Crystal record: Ru2Ni2GeSi (P4mm)

Ru2Ni2GeSi was derived from Pt2Ni2GeSi (P4mm) by replacing Pt by Ru.

We optimised the atoms and lattice with plane-wave r2SCAN in our DFT code, keeping the symmetry. For comparison we relaxed it with the hybrid HSE06 (our DFT code).

Computing times, on virtual CPUs of a shared AMD EPYC server
Method | k-points | One run
r2SCAN (our DFT code) | 11×11×6 | 1.9 min on 1 CPU
LAK (VASP) | 11×11×6 | not given
HSE06 (our DFT code) | 9×9×5 | 64 s on 8 CPUs
One run is the wall time to compute the 6-atom cell from scratch, at fixed geometry with those k-points, plus any analysis of its bands, orbitals and charges, which differs between methods.

A machine-learned potential finds that this structure, once disturbed, distorts and gains at least 13 meV per atom. r2SCAN tends to overstate a metal's moments. The plasma energy is the unscreened one, from the bands' slopes on the Fermi surface, which was sampled on a fine grid of its own, and not on the k-mesh. It is not the plasmon's energy, which is shifted by transitions between bands. Among metals that have been measured, Drude fits to optical data mostly come within 10% of such values for simple and noble metals. They are up to about 40% lower for transition metals and their compounds, and lower still for strongly correlated ones. The mean over directions is a root mean square. HSE06 tends to make a metal's bands too wide and its moments too large, so a GGA is often nearer to measurement. Bulk Ru2Ni2GeSi was computed with parallel spins. At its relaxed geometry under PBEsol, one antiparallel start ends within 15 meV per magnetic atom, so the true order is left open. That test may not hold for r2SCAN, which finds much larger moments.

Method | Formation energy (eV/atom) | Spin moment per atom (μB) | Volume per atom (Å³) | Drude plasma energy (mean over directions), in eV
r2SCAN | −0.288 | 0.54 | 12.67 | 3.17
HSE06 | −0.421 | 0.61 | 12.63 | n/a

It has no band gap in r2SCAN, and the states at the Fermi level are mainly Ru d and Ni d. It has none in HSE06 either. PBEsol in our DFT code disagrees on the spin moment per atom, giving 0.23 μB. Rev-vdW-DF2 in the program VASP disagrees on the spin moment per atom, giving 0.24 μB.

At 0 K, PBEsol in our DFT code finds almost no stiffness against one strain.

The crystal is tetragonal (P4mm). Its primitive cell in POSCAR format:
Ru2Ni2GeSi
1.0
3.5251 0 0
0 3.5251 0
0 0 6.1196
Si Ni Ge Ru
1 2 1 2
Direct
0.5 0.5 0.2463
0.5 0 0.9993
0 0.5 0.9993
0 0 0.7357
0 0 0.3346
0.5 0.5 0.6316